Computed properties of Ru2CoCu (Pmm2)

The starting structure is that of Co (P6_3/mmc), with 1/2 of the Co replaced by Ru and 1/4 of the Co replaced by Cu in one ordered arrangement.

PBEsol: plane-wave DFT (VASP), gave the structure
PET-OMat-S: machine-learned potential, relaxed for itself

Computing times, on virtual CPUs of a shared server
Method | k-points | One run
PBEsol (VASP) | 15×9×9 | 4.2 min on 1 CPU
r2SCAN (VASP) | 15×9×9 | 3 min on 6 CPUs
PET-OMat-S | n/a | under 1 s on 1 CPU
One run is the wall time to compute the 4-atom cell from scratch, at fixed geometry with those k-points, plus any analysis of its bands, orbitals and charges, which differs between methods.

The plasma energy is the unscreened one, from the bands' slopes on the Fermi surface, which was sampled on a fine grid of its own, and not on the k-mesh. It is not the plasmon's energy, which is shifted by transitions between bands. Among metals that have been measured, Drude fits to optical data mostly come within 10% of such values for simple and noble metals. They are up to about 40% lower for transition metals and their compounds, and lower still for strongly correlated ones. The mean over directions is a root mean square. Bulk Ru2CoCu was computed with parallel spins. At its relaxed geometry under PBEsol, the lower of two antiparallel starts ends about 30 meV per magnetic atom higher, and no other order was tried.

{"space_group": "Pmm2 (No. 25)", "abc_angstrom": [2.616, 4.175, 4.486], "angles": [90, 90, 90], "sites": [["Co", "1d", 0.5, 0.5, 0.1715], ["Cu", "1a", 0, 0, 0.329], ["Ru", "1b", 0, 0.5, 0.6597], ["Ru", "1c", 0.5, 0, 0.8399]]}

At 0 K, PET-OMat-S finds no imaginary vibration in a supercell of 64 atoms. In PBEsol it is unstable against its elements.

Property | Method and value
Formation energy (eV/atom) | PBEsol gives 0.236, PET-OMat-S gives 0.231
Spin moment per atom (μB) | PBEsol gives 0.40
Volume per atom (Å³) | PBEsol gives 12.25, PET-OMat-S gives 12.70
Drude plasma energy (mean over directions), in eV | PBEsol gives 4.73

It has no band gap in PBEsol, and the states at the Fermi level are mainly Ru d and Co d. r2SCAN in the program VASP disagrees on the spin moment per atom, giving 0.62 μB.